Relaxed structures: Zr4Co7Ge6

One point defect at a time was put into Zr4Co7Ge6: Ge vacancy; Co-on-Zr antisite. The perfect cell has 34 atoms. Its lattice was held, and the atoms relaxed.

A neutral Ge vacancy in Zr4Co7Ge6 (Im-3m), 34-atom cell, relaxed in r2SCAN:
{"group": "P4mm", "cell": {"a": 7.826, "c": 7.826}, "sites": [["Co", "1a", 0, 0, 0.0353], ["Co", "1b", 0.5, 0.5, 0.4966], ["Co", "2c", 0, 0.5, 0.2476], ["Co", "2c", 0, 0.5, 0.7497], ["Co", "4e", 0, 0.2515, 0.5033], ["Co", "4f", 0.2492, 0.5, 0.9967], ["Ge", "1a", 0, 0, 0.343], ["Ge", "1b", 0.5, 0.5, 0.1758], ["Ge", "1b", 0.5, 0.5, 0.8143], ["Ge", "4e", 0, 0.3168, 0.9982], ["Ge", "4f", 0.1815, 0.5, 0.4989], ["Zr", "4d", 0.2391, 0.2391, 0.7439], ["Zr", "4d", 0.2476, 0.2476, 0.2486]]}

A neutral Ge vacancy in Zr4Co7Ge6 (Im-3m), 34-atom cell, relaxed in PBEsol:
{"group": "P4mm", "cell": {"a": 7.783, "c": 7.783}, "sites": [["Co", "1a", 0, 0, 0.0295], ["Co", "1b", 0.5, 0.5, 0.4935], ["Co", "2c", 0, 0.5, 0.2487], ["Co", "2c", 0, 0.5, 0.7503], ["Co", "4e", 0, 0.2503, 0.5026], ["Co", "4f", 0.2493, 0.5, 0.9957], ["Ge", "1a", 0, 0, 0.3376], ["Ge", "1b", 0.5, 0.5, 0.1751], ["Ge", "1b", 0.5, 0.5, 0.8108], ["Ge", "4e", 0, 0.3163, 0.9998], ["Ge", "4f", 0.1827, 0.5, 0.5007], ["Zr", "4d", 0.2367, 0.2367, 0.7451], ["Zr", "4d", 0.2492, 0.2492, 0.2497]]}

A neutral Co-on-Zr antisite in Zr4Co7Ge6 (Im-3m), 34-atom cell, spin-polarized, relaxed in PBEsol:
{"group": "R-3m", "cell": {"a": 11.006, "c": 13.48}, "sites": [["Co", "3b", 0, 0, 0.5], ["Co", "6c", 0, 0, 0.2417], ["Co", "18f", 0, 0.2536, 0], ["Co", "18g", 0, 0.2465, 0.5], ["Ge", "18h", 0.0993, 0.1986, 0.6397], ["Ge", "18h", 0.1077, 0.2154, 0.1411], ["Zr", "3a", 0, 0, 0], ["Zr", "9d", 0, 0.5, 0.5], ["Zr", "9e", 0, 0.5, 0]]}
